Relaxed structures: In2PSb

One point defect at a time was put into In2PSb: In-on-P antisite; P-on-In antisite (next to 4 P). The perfect cell has 32 atoms. Its lattice was held, and the atoms relaxed.

A neutral In-on-P antisite in In2PSb (P-4m2), 32-atom cell, relaxed in LDA (VASP):
32
Lattice="0 8.7053 0 -8.7053 0 0 4.3526 4.3526 12.2591" pbc="T T T"
In -6.529 2.143 0.022
In -6.529 6.562 0.022
In -2.176 2.079 0.064
In -2.176 6.626 0.064
P -4.38 2.135 1.402
P 0.027 2.135 1.402
P -4.38 6.57 1.402
P 0.027 6.57 1.402
In -4.4 4.353 2.697
In 0.048 4.353 2.697
In -4.413 8.705 2.815
In 0.06 8.705 2.815
Sb -2.176 4.353 4.295
Sb -2.176 8.705 4.436
Sb -6.529 4.353 4.46
Sb -6.529 8.705 4.573
In -2.176 2.239 6.022
In -2.176 6.467 6.022
In 2.176 2.208 6.195
In 2.176 6.497 6.195
Sb -4.286 6.494 7.796
Sb -0.067 6.494 7.796
Sb -4.286 10.917 7.796
Sb -0.067 10.917 7.796
In -4.169 8.705 9.427
In -0.184 8.705 9.427
In -4.341 4.353 9.535
In -0.012 4.353 9.535
In 2.176 8.705 10.796
P -2.176 4.353 10.895
P 2.176 4.353 10.87
P -2.176 8.705 10.955

A neutral P-on-In antisite (next to 4 P) in In2PSb (P-4m2), 32-atom cell, relaxed in LDA (VASP):
{"group": "I-4m2", "cell": {"a": 8.705, "c": 24.518}, "sites": [["In", "2b", 0, 0, 0.5], ["In", "2c", 0, 0.5, 0.25], ["In", "2d", 0, 0.5, 0.75], ["In", "4e", 0, 0, 0.2557], ["In", "4f", 0, 0.5, 0.5012], ["In", "16j", 0.2425, 0.2465, 0.1097], ["P", "2a", 0, 0, 0], ["P", "8i", 0, 0.2337, 0.9506], ["P", "8i", 0, 0.2513, 0.4445], ["Sb", "8i", 0, 0.2452, 0.183], ["Sb", "8i", 0, 0.2571, 0.6769]]}
